Computed properties of Ag2NiSn (Pmmn)

The starting structure is that of Ag3Sn (Pmmn), with 1/3 of the Ag replaced by Ni in one ordered arrangement.

How was it computed?
We optimised the atoms and lattice with plane-wave PBEsol in VASP, keeping the symmetry. For comparison we relaxed it with the machine-learned potential SevenNet-0.

Computing times, on virtual CPUs of a shared server
Method | k-points | One run
PBEsol (VASP) | 8×7×7 | 2.5 min on 2 CPUs
TPSS (VASP) | 8×7×7 | 3.4 min on 8 CPUs
SevenNet-0 | n/a | under 1 s on 1 CPU
One run is the wall time to compute the 8-atom cell from scratch, at fixed geometry with those k-points, plus any analysis of its bands, orbitals and charges, which differs between methods.

A machine-learned potential finds that this structure, once disturbed, distorts and gains at least 27 meV per atom. The density of states is a broadened average over interpolated bands, and can be 20% or more from the value at the Fermi level itself. The properties listed below are for a state with no moment on Ni.

What does the calculation predict?
Formation energy (eV/atom): PBEsol gives −0.001, SevenNet-0 gives 0.029
Volume per atom (Å³): PBEsol gives 16.13, SevenNet-0 gives 17.16
Density of states at E_F (states/eV per atom): PBEsol gives 0.41

It has no band gap in PBEsol.

What is known of its stability?
At 0 K, SevenNet-0 finds almost no stiffness against one strain.

Where are the atoms?
{"space_group": "Pmmn (No. 59, origin choice 1)", "abc_angstrom": [4.548, 5.503, 5.155], "angles": [90, 90, 90], "sites": [["Ni", "2b", 0, 0.5, 0.3575], ["Ag", "4e", 0, 0.2506, 0.8494], ["Sn", "2a", 0, 0, 0.3646]]}